Relaxed structures: ScAlSb2

Superlattices of ScAlSb2 and InAlSb2 were built with (0001) interfaces. Each has n planes of Sc and then n of In, and n was varied. Indices refer to the conventional cell of the ordered crystal (P63mc). Each stands free: its atoms and lattice relaxed, so the two kinds of layer share one in-plane lattice. The two pure crystals are given unstrained, in the same structure.

ScAlSb2 (P63mc), relaxed in r2SCAN (VASP):
{"group": "P6_3mc", "cell": {"a": 4.258, "c": 14.403}, "sites": [["Al", "2a", 0, 0, 0.2856], ["Sb", "2a", 0, 0, 0.1054], ["Sb", "2b", "1/3", "2/3", 0.8652], ["Sc", "2b", "1/3", "2/3", 0.5037]]}

ScAlSb2 (P63mc), relaxed in PBEsol (VASP):
{"group": "P6_3mc", "cell": {"a": 4.203, "c": 14.316}, "sites": [["Al", "2a", 0, 0, 0.2858], ["Sb", "2a", 0, 0, 0.1049], ["Sb", "2b", "1/3", "2/3", 0.8688], ["Sc", "2b", "1/3", "2/3", 0.5006]]}

ScInAl2Sb4 (P3m1), 1 + 1 superlattice, unstable to distortion according to a learned potential, relaxed in r2SCAN (VASP):
{"group": "P3m1", "cell": {"a": 4.303, "c": 14.49}, "sites": [["Al", "1b", "1/3", "2/3", 0.2841], ["Al", "1b", "1/3", "2/3", 0.7875], ["In", "1a", 0, 0, 0.5119], ["Sb", "1a", 0, 0, 0.8641], ["Sb", "1b", "1/3", "2/3", 0.1028], ["Sb", "1b", "1/3", "2/3", 0.6057], ["Sb", "1c", "2/3", "1/3", 0.3595], ["Sc", "1c", "2/3", "1/3", 0.0045]]}

ScInAl2Sb4 (P3m1), 1 + 1 superlattice, unstable to distortion according to a learned potential, relaxed in PBEsol (VASP):
{"group": "P3m1", "cell": {"a": 4.249, "c": 14.438}, "sites": [["Al", "1b", "1/3", "2/3", 0.2833], ["Al", "1b", "1/3", "2/3", 0.7885], ["In", "1a", 0, 0, 0.5073], ["Sb", "1a", 0, 0, 0.8687], ["Sb", "1b", "1/3", "2/3", 0.1019], ["Sb", "1b", "1/3", "2/3", 0.6063], ["Sb", "1c", "2/3", "1/3", 0.3629], ["Sc", "1c", "2/3", "1/3", 0.0011]]}

ScInAl2Sb4 (P3m1), 2 + 2 superlattice, unstable to distortion according to a learned potential, relaxed in r2SCAN (VASP):
{"group": "P3m1", "cell": {"a": 4.302, "c": 29.009}, "sites": [["Al", "1b", "1/3", "2/3", 0.1405], ["Al", "1b", "1/3", "2/3", 0.3939], ["Al", "1b", "1/3", "2/3", 0.6448], ["Al", "1b", "1/3", "2/3", 0.8923], ["In", "1a", 0, 0, 0.2553], ["In", "1c", "2/3", "1/3", 0.5079], ["Sb", "1a", 0, 0, 0.431], ["Sb", "1a", 0, 0, 0.931], ["Sb", "1b", "1/3", "2/3", 0.0501], ["Sb", "1b", "1/3", "2/3", 0.3021], ["Sb", "1b", "1/3", "2/3", 0.5541], ["Sb", "1b", "1/3", "2/3", 0.8022], ["Sb", "1c", "2/3", "1/3", 0.1782], ["Sb", "1c", "2/3", "1/3", 0.6834], ["Sc", "1a", 0, 0, 0.7529], ["Sc", "1c", "2/3", "1/3", 0.0007]]}

ScInAl2Sb4 (P3m1), 2 + 2 superlattice, unstable to distortion according to a learned potential, relaxed in PBEsol (VASP):
{"group": "P3m1", "cell": {"a": 4.248, "c": 28.885}, "sites": [["Al", "1b", "1/3", "2/3", 0.1398], ["Al", "1b", "1/3", "2/3", 0.3939], ["Al", "1b", "1/3", "2/3", 0.6458], ["Al", "1b", "1/3", "2/3", 0.8923], ["In", "1a", 0, 0, 0.2525], ["In", "1c", "2/3", "1/3", 0.5057], ["Sb", "1a", 0, 0, 0.4331], ["Sb", "1a", 0, 0, 0.9327], ["Sb", "1b", "1/3", "2/3", 0.0492], ["Sb", "1b", "1/3", "2/3", 0.302], ["Sb", "1b", "1/3", "2/3", 0.5548], ["Sb", "1b", "1/3", "2/3", 0.8022], ["Sb", "1c", "2/3", "1/3", 0.1797], ["Sb", "1c", "2/3", "1/3", 0.686], ["Sc", "1a", 0, 0, 0.7517], ["Sc", "1c", "2/3", "1/3", 0.9986]]}

InAlSb2 (P63mc), unstable to distortion according to a learned potential, relaxed in r2SCAN (VASP):
{"group": "P6_3mc", "cell": {"a": 4.38, "c": 14.526}, "sites": [["Al", "2a", 0, 0, 0.286], ["In", "2b", "1/3", "2/3", 0.5172], ["Sb", "2a", 0, 0, 0.1018], ["Sb", "2b", "1/3", "2/3", 0.855]]}

InAlSb2 (P63mc), unstable to distortion according to a learned potential, relaxed in PBEsol (VASP):
{"group": "P6_3mc", "cell": {"a": 4.318, "c": 14.48}, "sites": [["Al", "2a", 0, 0, 0.2862], ["In", "2b", "1/3", "2/3", 0.511], ["Sb", "2a", 0, 0, 0.1025], ["Sb", "2b", "1/3", "2/3", 0.8602]]}
